In4LiF5 (R-3m)

In4LiF5 was derived from Na4LiF5 (R-3m; itself made from NaF by substitution) by replacing Na by In.

How was it computed?
PBEsol: plane-wave DFT (VASP), gave the structure
SevenNet-0: machine-learned potential, relaxed for itself

Computing times, on virtual CPUs of a shared server
Method | k-points | One run
PBEsol (VASP) | 11×11×11 | 4.2 min on 8 CPUs
r2SCAN+D4 (VASP) | 11×11×11 | 67 min on 16 CPUs
SevenNet-0 | n/a | under 1 s on 1 CPU
One run is the wall time to compute the 10-atom cell from scratch, at fixed geometry with those k-points, plus any analysis of its bands, orbitals and charges, which differs between methods.

The cell's proportions changed by 37% as it relaxed. A machine-learned potential finds that this structure, once disturbed, distorts and gains at least 140 meV per atom.

What does the calculation predict?
Property | PBEsol | SevenNet-0
Formation energy (eV/atom) | −1.751 | −1.720
Volume per atom (Å³) | 15.06 | 17.35

It has no band gap in PBEsol.

What is known of its stability?
At 0 K, SevenNet-0 finds it unstable, with imaginary vibration at the zone centre (down to 174i cm⁻¹).

Where are the atoms?
data_In4LiF5
_symmetry_space_group_name_H-M 'R-3m'
_symmetry_Int_Tables_number 166
_cell_length_a 3.139
_cell_length_b 3.139
_cell_length_c 52.957
_cell_angle_alpha 90
_cell_angle_beta 90
_cell_angle_gamma 120
loop_
_atom_site_label
_atom_site_fract_x
_atom_site_fract_y
_atom_site_fract_z
Li1 0 0 0.5
F1 0 0 0.4056
F2 0 0 0
F3 0 0 0.187
In1 0 0 0.1093
In2 0 0 0.2969

Li has 6 F at 2.11 Å.